CdZnGa4O8 (F-43m)

The starting structure is that of ZnGa2O4 (Fd-3m), with 1/2 of the Zn replaced by Cd in one ordered arrangement.

We optimised the atoms and lattice with plane-wave PBEsol in VASP, keeping the symmetry. We then ran the hybrid HSE06@PBE (GPAW) and rSCAN (VASP) on the result. For comparison we relaxed it with the machine-learned potential SevenNet-l3i5.

Computing times, on virtual CPUs of a shared server
Method | k-points | One run
PBEsol (VASP) | 5×5×5 | not given
rSCAN (VASP) | 5×5×5 | not given
HSE06@PBE (GPAW) | 3×3×3 | 2.4 min on 4 CPUs
SevenNet-l3i5 | n/a | 1.3 s on 1 CPU
One run is the wall time to compute the 14-atom cell from scratch, at fixed geometry with those k-points, plus any analysis of its bands, orbitals and charges, which differs between methods.

data_CdZnGa4O8
_symmetry_space_group_name_H-M 'F-43m'
_symmetry_Int_Tables_number 216
_cell_length_a 8.503
_cell_length_b 8.503
_cell_length_c 8.503
_cell_angle_alpha 90
_cell_angle_beta 90
_cell_angle_gamma 90
loop_
_atom_site_label
_atom_site_fract_x
_atom_site_fract_y
_atom_site_fract_z
O1 0.1073 0.1073 0.3927
O2 0.1369 0.1369 0.8631
Zn1 0 0 0
Ga1 0.1248 0.1248 0.6248
Cd1 0.25 0.25 0.25

Zn has 4 O at 2.02 Å; Cd has 4 O at 2.10 Å; Ga has 6 O at 1.98 to 2.03 Å.

Band gap (eV): PBEsol gives 1.98, HSE06@PBE gives 3.60, rSCAN gives 2.61
Formation energy (eV/atom): PBEsol gives −1.800, SevenNet-l3i5 gives −1.694
Volume per atom (Å³): PBEsol gives 10.98, SevenNet-l3i5 gives 11.41
Bulk modulus (GPa): SevenNet-l3i5 gives 164
Harmonic-mean electron mass (m_e): PBEsol gives 0.215

In PBEsol the gap is nearly direct; the valence edge is mainly O p; the conduction edge is mainly O s and Ga s. The tight-binding model GFN1-xTB disagrees on the bulk modulus, giving 87 GPa.

At 0 K, SevenNet-l3i5 finds no imaginary vibration at the zone centre.